Computed properties of In2Ga3P4Sb (Cm)

In2Ga3P4Sb was modelled from In2Al3P4Sb (Cm; itself made from AlP by substitution) by replacing Al by Ga.

Structure relaxed by r2SCAN in the program VASP. Also run on that structure: the hybrid HSE06 (VASP). Relaxed separately: PBEsol (VASP).

Computing times, on virtual CPUs of a shared Intel Xeon server
Method | k-points | One run
r2SCAN (VASP) | 7×7×7 | not given
PBEsol (VASP) | 7×7×7 | not given
rSCAN (GPAW) | 7×7×7 | 19 min on 6 CPUs
TASK (VASP) | 7×7×7 | not given
HSE06 (VASP) | 4×4×4 | not given
One run is the wall time to compute the 10-atom cell from scratch, at fixed geometry with those k-points, plus any analysis of its bands, orbitals and charges, which differs between methods. Semilocal runs correct the energies, forces and stresses of HSE06 (VASP) for a coarse k-mesh, and a single run's time leaves them out.

Spin-orbit coupling is left out of the properties listed below, though the crystal holds Sb. The formation energy's elemental references include orthorhombic P. The HSE06 k-mesh is coarse, which can put its gap about 0.05 eV off.

The crystal is monoclinic (Cm). Its primitive cell in extended XYZ format, in Å:
10
Lattice="0 -4.0751 0 -6.7003 2.0376 -0.0214 -1.8547 2.0376 -8.7489" pbc="T T T"
Ga -6.656 -2.038 -0.047
Ga -5.526 2.038 -7.073
Ga -2.954 -2.038 -1.431
P -6.161 0 -8.23
P -3.156 2.038 -6.811
P -6.669 2.038 -5
P -0.602 -2.038 -1.165
In -2.45 0 -5.473
In -6.259 0 -3.529
Sb -3.554 0 -2.911

In has 3 P at 2.53 to 2.56 and 1 Sb at 2.77 to 2.79 Å.

At 0 K, the machine-learned potential PET-MAD-S 1.6 finds no imaginary vibration in a supercell of 80 atoms.

Property | r2SCAN | HSE06 | PBEsol
Band gap (eV) | 1.03 | 1.41 | 0.60
Formation energy (eV/atom) | −0.369 | n/a | −0.241
Volume per atom (Å³) | 23.87 | n/a | 23.60
Harmonic-mean electron mass (m_e) | 0.085 | n/a | 0.060
Harmonic-mean hole mass (m_e) | 0.17 | n/a | 0.12

In r2SCAN the gap is direct; the valence edge is mainly Sb p and P p; the conduction edge is mainly P s, Ga s and In s. The tight-binding model GFN1-xTB has no result, as it failed a test of convergence.